Relaxed structures: Ca6Pd5Ag

Films of Ca6Pd5Ag with (010) faces were cut to different thicknesses. Each has the bulk's composition, and bare surfaces. Indices refer to the conventional cell of the ordered crystal (Cmmm). On the cubic axes of the simpler crystal in which Pd and Ag aren't told apart, (010) is of the type {110}. The in-plane lattice was held at the bulk's, and all atoms relaxed.

The (010) surface of Ca6Pd5Ag (Cmmm), 7.4 Å film, relaxed in r2SCAN:
12
Lattice="7.0433 0 0 0 5.004 0 0 0 18.0592" pbc="T T F"
Ca 1.73 0 6.426
Ca 5.313 0 6.426
Pd 0 2.502 6.719
Pd 3.522 2.502 6.801
Pd 0 0 9.03
Ag 3.522 0 9.03
Ca 1.698 2.502 9.03
Ca 5.345 2.502 9.03
Pd 0 2.502 11.34
Pd 3.522 2.502 11.258
Ca 1.73 0 11.633
Ca 5.313 0 11.633

The (010) surface of Ca6Pd5Ag (Cmmm), 7.4 Å film, relaxed in PBEsol:
12
Lattice="6.9708 0 0 0 4.9505 0 0 0 18.0592" pbc="T T F"
Ca 1.713 0 6.449
Ca 5.257 0 6.449
Pd 0 2.475 6.747
Pd 3.485 2.475 6.819
Pd 0 0 9.03
Ag 3.485 0 9.03
Ca 1.684 2.475 9.03
Ca 5.287 2.475 9.03
Pd 3.485 2.475 11.24
Pd 0 2.475 11.312
Ca 1.713 0 11.61
Ca 5.257 0 11.61

The (010) surface of Ca6Pd5Ag (Cmmm), 14.9 Å film, relaxed in r2SCAN:
24
Lattice="7.0433 0 0 0 5.004 0 0 0 25.4871" pbc="T T F"
Ca 1.722 0 6.329
Ca 5.322 0 6.329
Pd 0 2.502 6.761
Pd 3.522 2.502 6.841
Pd 0 0 8.784
Ag 3.522 0 8.786
Ca 1.703 2.502 9.071
Ca 5.341 2.502 9.071
Ca 1.743 0 11.495
Ca 5.3 0 11.495
Pd 0 2.502 11.592
Pd 3.522 2.502 11.563
Pd 0 0 13.895
Pd 3.522 0 13.924
Ca 1.743 2.502 13.992
Ca 5.3 2.502 13.992
Ca 1.703 0 16.416
Ca 5.341 0 16.416
Pd 0 2.502 16.703
Ag 3.522 2.502 16.701
Pd 3.522 0 18.646
Pd 0 0 18.726
Ca 1.722 2.502 19.158
Ca 5.322 2.502 19.158

The (010) surface of Ca6Pd5Ag (Cmmm), 14.9 Å film, relaxed in PBEsol:
24
Lattice="6.9708 0 0 0 4.9505 0 0 0 25.4871" pbc="T T F"
Ca 1.705 0 6.379
Ca 5.265 0 6.379
Pd 0 2.475 6.836
Pd 3.485 2.475 6.904
Pd 0 0 8.796
Ag 3.485 0 8.804
Ca 1.688 2.475 9.12
Ca 5.283 2.475 9.12
Ca 1.726 0 11.496
Ca 5.245 0 11.496
Pd 0 2.475 11.623
Pd 3.485 2.475 11.599
Pd 0 0 13.864
Pd 3.485 0 13.888
Ca 1.726 2.475 13.992
Ca 5.245 2.475 13.992
Ca 1.688 0 16.367
Ca 5.283 0 16.367
Pd 0 2.475 16.691
Ag 3.485 2.475 16.683
Pd 3.485 0 18.583
Pd 0 0 18.651
Ca 1.705 2.475 19.108
Ca 5.265 2.475 19.108

The (010) surface of Ca6Pd5Ag (Cmmm), 22.3 Å film, relaxed in r2SCAN:
36
Lattice="7.0433 0 0 0 5.004 0 0 0 32.9151" pbc="T T F"
Ca 1.722 0 6.295
Ca 5.321 0 6.295
Pd 0 2.502 6.714
Pd 3.522 2.502 6.795
Pd 0 0 8.76
Ag 3.522 0 8.763
Ca 1.703 2.502 9.024
Ca 5.341 2.502 9.024
Ca 1.742 0 11.477
Ca 5.301 0 11.477
Pd 0 2.502 11.52
Pd 3.522 2.502 11.493
Pd 0 0 13.938
Ca 1.737 2.502 13.919
Ca 5.307 2.502 13.919
Pd 3.522 0 13.976
Ca 1.703 0 16.458
Ca 5.341 0 16.458
Pd 0 2.502 16.458
Ag 3.522 2.502 16.458
Pd 3.522 0 18.939
Pd 0 0 18.977
Ca 1.737 2.502 18.996
Ca 5.307 2.502 18.996
Ca 1.742 0 21.438
Ca 5.301 0 21.438
Pd 0 2.502 21.395
Pd 3.522 2.502 21.422
Ca 1.703 2.502 23.891
Ca 5.341 2.502 23.891
Pd 0 0 24.155
Ag 3.522 0 24.152
Pd 3.522 2.502 26.12
Pd 0 2.502 26.202
Ca 1.722 0 26.62
Ca 5.321 0 26.62

The (010) surface of Ca6Pd5Ag (Cmmm), 22.3 Å film, relaxed in PBEsol:
36
Lattice="6.9708 0 0 0 4.9505 0 0 0 32.9151" pbc="T T F"
Ca 1.706 0 6.385
Ca 5.265 0 6.385
Pd 0 2.475 6.826
Pd 3.485 2.475 6.896
Pd 0 0 8.814
Ag 3.485 0 8.824
Ca 1.688 2.475 9.11
Ca 5.283 2.475 9.11
Ca 1.725 0 11.521
Ca 5.246 0 11.521
Pd 0 2.475 11.584
Pd 3.485 2.475 11.56
Pd 0 0 13.958
Pd 3.485 0 13.99
Ca 1.72 2.475 13.951
Ca 5.251 2.475 13.951
Ca 1.687 0 16.458
Ca 5.284 0 16.458
Pd 0 2.475 16.458
Ag 3.485 2.475 16.458
Pd 3.485 0 18.925
Pd 0 0 18.957
Ca 1.72 2.475 18.964
Ca 5.251 2.475 18.964
Pd 0 2.475 21.332
Ca 1.725 0 21.394
Ca 5.246 0 21.394
Pd 3.485 2.475 21.355
Ca 1.688 2.475 23.805
Ca 5.283 2.475 23.805
Pd 0 0 24.101
Ag 3.485 0 24.091
Pd 3.485 2.475 26.019
Pd 0 2.475 26.089
Ca 1.706 0 26.53
Ca 5.265 0 26.53
